Relaxed structures: AgCu3

In AgCu3, every Ag atom was replaced by Pt or Au. Each began in the structure of AgCu3, and the atoms and the lattice relaxed within its symmetry.

AgCu3 (P4/nmm), relaxed in PBEsol (VASP):
{"group": "P4/nmm", "origin": 2, "cell": {"a": 2.707, "c": 13.878}, "sites": [["Ag", "2c", 0.25, 0.25, 0.9212], ["Cu", "2c", 0.25, 0.25, 0.2154], ["Cu", "2c", 0.25, 0.25, 0.4429], ["Cu", "2c", 0.25, 0.25, 0.6708]]}

AgCu3 (P4/nmm), relaxed in WC (GPAW):
{"group": "P4/nmm", "origin": 2, "cell": {"a": 2.72, "c": 13.919}, "sites": [["Ag", "2c", 0.25, 0.25, 0.9213], ["Cu", "2c", 0.25, 0.25, 0.2153], ["Cu", "2c", 0.25, 0.25, 0.4429], ["Cu", "2c", 0.25, 0.25, 0.6709]]}

PtCu3 (P4/nmm), relaxed in r2SCAN (VASP):
{"group": "P4/nmm", "origin": 2, "cell": {"a": 2.723, "c": 13.499}, "sites": [["Cu", "2c", 0.25, 0.25, 0.2085], ["Cu", "2c", 0.25, 0.25, 0.4413], ["Cu", "2c", 0.25, 0.25, 0.6749], ["Pt", "2c", 0.25, 0.25, 0.9233]]}

PtCu3 (P4/nmm), relaxed in PBEsol (VASP):
{"group": "P4/nmm", "origin": 2, "cell": {"a": 2.697, "c": 13.58}, "sites": [["Cu", "2c", 0.25, 0.25, 0.2074], ["Cu", "2c", 0.25, 0.25, 0.4412], ["Cu", "2c", 0.25, 0.25, 0.6756], ["Pt", "2c", 0.25, 0.25, 0.9245]]}

AuCu3 (P4/nmm), relaxed in PBEsol (VASP) (doubtful: two programs disagree under PBEsol):
{"group": "P4/nmm", "origin": 2, "cell": {"a": 2.895, "c": 12.223}, "sites": [["Au", "2c", 0.25, 0.25, 0.9156], ["Cu", "2c", 0.25, 0.25, 0.2213], ["Cu", "2c", 0.25, 0.25, 0.4441], ["Cu", "2c", 0.25, 0.25, 0.667]]}

AuCu3 (P4/nmm), relaxed in WC (GPAW):
{"group": "P4/nmm", "origin": 2, "cell": {"a": 2.927, "c": 12.175}, "sites": [["Au", "2c", 0.25, 0.25, 0.9148], ["Cu", "2c", 0.25, 0.25, 0.2225], ["Cu", "2c", 0.25, 0.25, 0.4442], ["Cu", "2c", 0.25, 0.25, 0.6665]]}
